Computed properties of Hf7W6O30 (P3)

Hf7W6O30 was modelled from Ti7W6O30 (P3) by replacing Ti by Hf.

Method
We optimised the atoms and lattice with plane-wave r2SCAN, keeping the symmetry. For comparison we relaxed it with PBEsol.

Computing times, on virtual CPUs of a shared Intel Xeon server
Method | k-points | One run
r2SCAN | 7×7×1 | 3.3 min on 2 CPUs
PBEsol | 7×7×1 | 2.9 min on 2 CPUs
r2SCAN+rVV10 | 7×7×1 | 97 s on 4 CPUs
HSE06 | 7×7×1 | 4 min on 16 CPUs
One run is the wall time to compute the 43-atom cell from scratch, at fixed geometry with those k-points, plus any analysis of its bands, orbitals and charges, which differs between methods.

The density of states is a broadened average over interpolated bands, and can be 20% or more from the value at the Fermi level itself.

Structure
data_Hf7W6O30
_symmetry_space_group_name_H-M 'P3'
_symmetry_Int_Tables_number 143
_cell_length_a 5.418
_cell_length_b 5.418
_cell_length_c 23.207
_cell_angle_alpha 90
_cell_angle_beta 90
_cell_angle_gamma 120
loop_
_atom_site_label
_atom_site_fract_x
_atom_site_fract_y
_atom_site_fract_z
O1 0.3376 0.0971 0.1561
O2 0.3315 0.1281 0.5472
O3 0.117 0.3596 0.35
O4 0.3675 0.0251 0.746
O5 0.0928 0.3653 0.9487
O6 0.6231 0.0246 0.8405
O7 0.0017 0.5379 0.4524
O8 0.2171 0.3051 0.6497
O9 0.3573 0.328 0.2526
O10 0.2279 0.3004 0.0559
Hf1 0.3333 0.6667 0.2836
Hf2 0.3333 0.6667 0.0174
Hf3 0.3333 0.6667 0.8861
Hf4 0 0 0.9852
Hf5 0 0 0.7166
Hf6 0.3333 0.6667 0.6909
Hf7 0 0 0.3076
W1 0.3333 0.6667 0.4124
W2 0 0 0.1158
W3 0 0 0.5871
W4 0.6667 0.3333 0.2
W5 0.6667 0.3333 0.4997
W6 0.6667 0.3333 0.8007

Properties
Property | Method and value
Formation energy (eV/atom) | r2SCAN gives −2.891, PBEsol gives −2.736
Volume per atom (Å³) | r2SCAN gives 13.72, PBEsol gives 13.73
Bulk modulus (GPa) | PBEsol gives 109
Density of states within 0.4 eV of E_F (states/eV per atom) | r2SCAN gives 0.18, PBEsol gives 0.19

It has no band gap in r2SCAN, and the states at the Fermi level are mainly W d. It has none in HSE06 either.

Stability
At 0 K, r2SCAN finds no imaginary vibration at the zone centre, though the machine-learned potential MACE-MPA-0 finds a vibration that is very soft or unstable.